Relaxed structures: BeCd2ZnS4

In BeCd2ZnS4, every S atom was replaced by Se or Te. Each began in the structure of BeCd2ZnS4, and the atoms and the lattice relaxed within its symmetry.

BeCd2ZnS4 (R3m), relaxed in PBEsol (our DFT code):
{"group": "R3m", "cell": {"a": 3.839, "c": 38.605}, "sites": [["Be", "3a", 0, 0, 0.4977], ["Cd", "3a", 0, 0, 0.0048], ["Cd", "3a", 0, 0, 0.2456], ["S", "3a", 0, 0, 0.0692], ["S", "3a", 0, 0, 0.3097], ["S", "3a", 0, 0, 0.551], ["S", "3a", 0, 0, 0.8159], ["Zn", "3a", 0, 0, 0.7561]]}

BeCd2ZnS4 (R3m), relaxed in SOGGA (VASP):
{"group": "R3m", "cell": {"a": 3.826, "c": 38.569}, "sites": [["Be", "3a", 0, 0, 0.4975], ["Cd", "3a", 0, 0, 0.0051], ["Cd", "3a", 0, 0, 0.2456], ["S", "3a", 0, 0, 0.0694], ["S", "3a", 0, 0, 0.3096], ["S", "3a", 0, 0, 0.5508], ["S", "3a", 0, 0, 0.8159], ["Zn", "3a", 0, 0, 0.7562]]}

BeCd2ZnSe4 (R3m), relaxed in PBEsol (our DFT code):
{"group": "R3m", "cell": {"a": 4.034, "c": 40.404}, "sites": [["Be", "3a", 0, 0, 0.4976], ["Cd", "3a", 0, 0, 0.0044], ["Cd", "3a", 0, 0, 0.2459], ["Se", "3a", 0, 0, 0.0688], ["Se", "3a", 0, 0, 0.31], ["Se", "3a", 0, 0, 0.5519], ["Se", "3a", 0, 0, 0.8158], ["Zn", "3a", 0, 0, 0.7555]]}

BeCd2ZnSe4 (R3m), relaxed in SOGGA (VASP):
{"group": "R3m", "cell": {"a": 4.021, "c": 40.361}, "sites": [["Be", "3a", 0, 0, 0.4974], ["Cd", "3a", 0, 0, 0.0046], ["Cd", "3a", 0, 0, 0.2459], ["Se", "3a", 0, 0, 0.069], ["Se", "3a", 0, 0, 0.31], ["Se", "3a", 0, 0, 0.5517], ["Se", "3a", 0, 0, 0.8158], ["Zn", "3a", 0, 0, 0.7556]]}

BeCd2ZnTe4 (R3m), relaxed in PBEsol (our DFT code):
{"group": "R3m", "cell": {"a": 4.345, "c": 43.248}, "sites": [["Be", "3a", 0, 0, 0.5023], ["Cd", "3a", 0, 0, 0.7535], ["Cd", "3a", 0, 0, 0.9963], ["Te", "3a", 0, 0, 0.1846], ["Te", "3a", 0, 0, 0.4465], ["Te", "3a", 0, 0, 0.6895], ["Te", "3a", 0, 0, 0.9319], ["Zn", "3a", 0, 0, 0.2454]]}

BeCd2ZnTe4 (R3m), relaxed in SOGGA (VASP):
{"group": "R3m", "cell": {"a": 4.327, "c": 43.148}, "sites": [["Be", "3a", 0, 0, 0.4975], ["Cd", "3a", 0, 0, 0.0039], ["Cd", "3a", 0, 0, 0.2465], ["Te", "3a", 0, 0, 0.0682], ["Te", "3a", 0, 0, 0.3105], ["Te", "3a", 0, 0, 0.5534], ["Te", "3a", 0, 0, 0.8154], ["Zn", "3a", 0, 0, 0.7547]]}

BeCd2ZnSe4 (R3m), held on the lattice of BeCd2ZnS4, relaxed in r2SCAN (our DFT code):
{"group": "R3m", "cell": {"a": 3.868, "c": 38.946}, "sites": [["Be", "3a", 0, 0, 0.4963], ["Cd", "3a", 0, 0, 0.0057], ["Cd", "3a", 0, 0, 0.2462], ["Se", "3a", 0, 0, 0.0696], ["Se", "3a", 0, 0, 0.3097], ["Se", "3a", 0, 0, 0.5506], ["Se", "3a", 0, 0, 0.816], ["Zn", "3a", 0, 0, 0.7559]]}

BeCd2ZnSe4 (R3m), held on the lattice of BeCd2ZnS4, relaxed in PBEsol (our DFT code):
{"group": "R3m", "cell": {"a": 3.839, "c": 38.605}, "sites": [["Be", "3a", 0, 0, 0.4959], ["Cd", "3a", 0, 0, 0.0057], ["Cd", "3a", 0, 0, 0.2461], ["Se", "3a", 0, 0, 0.0697], ["Se", "3a", 0, 0, 0.3097], ["Se", "3a", 0, 0, 0.5505], ["Se", "3a", 0, 0, 0.8164], ["Zn", "3a", 0, 0, 0.756]]}

BeCd2ZnSe4 (R3m), held on the lattice of BeCd2ZnS4, relaxed in SOGGA (VASP):
{"group": "R3m", "cell": {"a": 3.826, "c": 38.568}, "sites": [["Be", "3a", 0, 0, 0.5044], ["Cd", "3a", 0, 0, 0.7539], ["Cd", "3a", 0, 0, 0.9941], ["Se", "3a", 0, 0, 0.1835], ["Se", "3a", 0, 0, 0.4498], ["Se", "3a", 0, 0, 0.6904], ["Se", "3a", 0, 0, 0.9302], ["Zn", "3a", 0, 0, 0.2438]]}
